Relaxed structures: HgBa2Ca2Cu3O8

In HgBa2Ca2Cu3O8, every Cu atom was replaced by Mn or Zn. Each began in the structure of HgBa2Ca2Cu3O8, and the atoms and the lattice relaxed within its symmetry.

HgBa2Ca2Cu3O8 (P4/mmm), relaxed in LDA (SIESTA):
{"group": "P4/mmm", "cell": {"a": 3.801, "c": 15.506}, "sites": [["Ba", "2h", 0.5, 0.5, 0.18], ["Ca", "2h", 0.5, 0.5, 0.4], ["Cu", "1b", 0, 0, 0.5], ["Cu", "2g", 0, 0, 0.3072], ["Hg", "1a", 0, 0, 0], ["O", "2e", 0, 0.5, 0.5], ["O", "2g", 0, 0, 0.1271], ["O", "4i", 0, 0.5, 0.302]]}

HgBa2Ca2Mn3O8 (P4/mmm), spin-polarized, relaxed in LDA (SIESTA):
{"group": "P4/mmm", "cell": {"a": 3.778, "c": 15.511}, "sites": [["Ba", "2h", 0.5, 0.5, 0.1662], ["Ca", "2h", 0.5, 0.5, 0.3965], ["Hg", "1a", 0, 0, 0], ["Mn", "1b", 0, 0, 0.5], ["Mn", "2g", 0, 0, 0.2912], ["O", "2e", 0, 0.5, 0.5], ["O", "2g", 0, 0, 0.171], ["O", "4i", 0, 0.5, 0.3038]]}

HgBa2Ca2Zn3O8 (P4/mmm), unstable to distortion according to a learned potential, relaxed in r2SCAN (VASP):
{"group": "P4/mmm", "cell": {"a": 3.97, "c": 15.532}, "sites": [["Ba", "2h", 0.5, 0.5, 0.1793], ["Ca", "2h", 0.5, 0.5, 0.3981], ["Hg", "1a", 0, 0, 0], ["O", "2e", 0, 0.5, 0.5], ["O", "2g", 0, 0, 0.1288], ["O", "4i", 0, 0.5, 0.299], ["Zn", "1b", 0, 0, 0.5], ["Zn", "2g", 0, 0, 0.2956]]}

HgBa2Ca2Zn3O8 (P4/mmm), unstable to distortion according to a learned potential, relaxed in LDA (SIESTA):
{"group": "P4/mmm", "cell": {"a": 3.903, "c": 14.963}, "sites": [["Ba", "2h", 0.5, 0.5, 0.1726], ["Ca", "2h", 0.5, 0.5, 0.3962], ["Hg", "1a", 0, 0, 0], ["O", "2e", 0, 0.5, 0.5], ["O", "2g", 0, 0, 0.1331], ["O", "4i", 0, 0.5, 0.2968], ["Zn", "1b", 0, 0, 0.5], ["Zn", "2g", 0, 0, 0.2901]]}

HgBa2Ca2Mn3O8 (P4/mmm), held on the lattice of HgBa2Ca2Cu3O8, spin-polarized, relaxed in PBEsol (VASP):
{"group": "P4/mmm", "cell": {"a": 3.836, "c": 15.874}, "sites": [["Ba", "2h", 0.5, 0.5, 0.1722], ["Ca", "2h", 0.5, 0.5, 0.3972], ["Hg", "1a", 0, 0, 0], ["Mn", "1b", 0, 0, 0.5], ["Mn", "2g", 0, 0, 0.2932], ["O", "2e", 0, 0.5, 0.5], ["O", "2g", 0, 0, 0.1748], ["O", "4i", 0, 0.5, 0.3061]]}

HgBa2Ca2Mn3O8 (P4/mmm), held on the lattice of HgBa2Ca2Cu3O8, spin-polarized, relaxed in LDA (SIESTA):
{"group": "P4/mmm", "cell": {"a": 3.801, "c": 15.505}, "sites": [["Ba", "2h", 0.5, 0.5, 0.1671], ["Ca", "2h", 0.5, 0.5, 0.3964], ["Hg", "1a", 0, 0, 0], ["Mn", "1b", 0, 0, 0.5], ["Mn", "2g", 0, 0, 0.2913], ["O", "2e", 0, 0.5, 0.5], ["O", "2g", 0, 0, 0.1711], ["O", "4i", 0, 0.5, 0.3038]]}
